Relaxed structures: Ca3SnO

A uniaxial stress strained Ca3SnO along [001]. Positive strain is tensile. The atoms and the rest of the lattice relaxed, so that the only stress is the imposed one.

Ca3SnO (Pm-3m), +0.75% uniaxial strain along [001], relaxed in PBE (VASP):
{"group": "P4/mmm", "cell": {"a": 4.84, "c": 4.885}, "sites": [["Ca", "1c", 0.5, 0.5, 0], ["Ca", "2e", 0, 0.5, 0.5], ["O", "1d", 0.5, 0.5, 0.5], ["Sn", "1a", 0, 0, 0]]}

Ca3SnO (Pm-3m), +1.5% uniaxial strain along [001], relaxed in PBE (VASP):
{"group": "P4/mmm", "cell": {"a": 4.833, "c": 4.921}, "sites": [["Ca", "1c", 0.5, 0.5, 0], ["Ca", "2e", 0, 0.5, 0.5], ["O", "1d", 0.5, 0.5, 0.5], ["Sn", "1a", 0, 0, 0]]}

Ca3SnO (Pm-3m), +2.25% uniaxial strain along [001], relaxed in PBE (VASP):
{"group": "P4/mmm", "cell": {"a": 4.826, "c": 4.958}, "sites": [["Ca", "1c", 0.5, 0.5, 0], ["Ca", "2e", 0, 0.5, 0.5], ["O", "1d", 0.5, 0.5, 0.5], ["Sn", "1a", 0, 0, 0]]}

Ca3SnO (Pm-3m), +2.25% uniaxial strain along [001], other dimensions held, relaxed in PBE (VASP):
{"group": "P4/mmm", "cell": {"a": 4.849, "c": 4.958}, "sites": [["Ca", "1c", 0.5, 0.5, 0], ["Ca", "2e", 0, 0.5, 0.5], ["O", "1d", 0.5, 0.5, 0.5], ["Sn", "1a", 0, 0, 0]]}
